Computed properties of Rb2Cs2ThO4 (C2/m)

This crystal was derived from Rb2Na2ThO4 (C2/m) by replacing Na by Cs.

We optimised the atoms and lattice with plane-wave r2SCAN in our DFT code, keeping the symmetry. We then ran the hybrid HSE06 (VASP) on the result. For comparison we relaxed it with PBEsol (our DFT code).

Computing times, on virtual CPUs of a shared AMD EPYC server
Method | k-points | One run
r2SCAN (our DFT code) | 6×6×6 | 91 s on 1 CPU
PBEsol (our DFT code) | 6×6×6 | 61 s on 1 CPU
mBEEF (VASP) | 6×6×6 | not given
r2SCAN+D4 (our DFT code) | 6×6×6 | 59 s on 1 CPU
DD-r2SCANH (VASP) | 4×4×4 | not given
HSE06 (VASP) | 4×4×4 | not given
One run is the wall time to compute the 9-atom cell from scratch, at fixed geometry with those k-points, plus any analysis of its bands, orbitals and charges, which differs between methods. One run of DD-r2SCANH (VASP) leaves out the run for its permittivity.

The cell's proportions changed by 30% as it relaxed. Spin-orbit coupling is left out of the properties listed below, though the crystal holds Th.

Property | Method and value
Band gap (eV) | r2SCAN gives 2.13, HSE06 gives 2.87, PBEsol gives 1.69
Formation energy (eV/atom) | r2SCAN gives −2.193, PBEsol gives −2.064
Volume per atom (Å³) | r2SCAN gives 24.51, PBEsol gives 24.20
Mean static permittivity | r2SCAN gives 11.3, PBEsol gives 11.3
Bulk modulus (GPa) | PBEsol gives 16
Harmonic-mean electron mass (m_e) | r2SCAN gives 0.565, PBEsol gives 0.495

In r2SCAN the gap is indirect; the valence edge is mainly O p. The hybrid DD-r2SCANH in the program VASP disagrees on the band gap, giving 4.10 eV. The machine-learned potential SevenNet-l3i5 disagrees on the volume per atom, giving 26.78 Å³.

At 0 K, r2SCAN finds no imaginary vibration at the zone centre.

The crystal is monoclinic (C2/m). Its primitive cell in POSCAR format:
Rb2Cs2ThO4
1.0
0 -3.7925 0
-6.6216 1.8962 -0.591
-1.3548 1.8962 -8.9037
O Cs Rb Th
4 2 2 1
Direct
0.8448 0.9241 0.7654
0.1552 0.0759 0.2346
0.5727 0.2251 0.9204
0.4273 0.7749 0.0796
0.6021 0.8119 0.3923
0.3979 0.1881 0.6077
0.7861 0.3951 0.1771
0.2139 0.6049 0.8229
0 0 0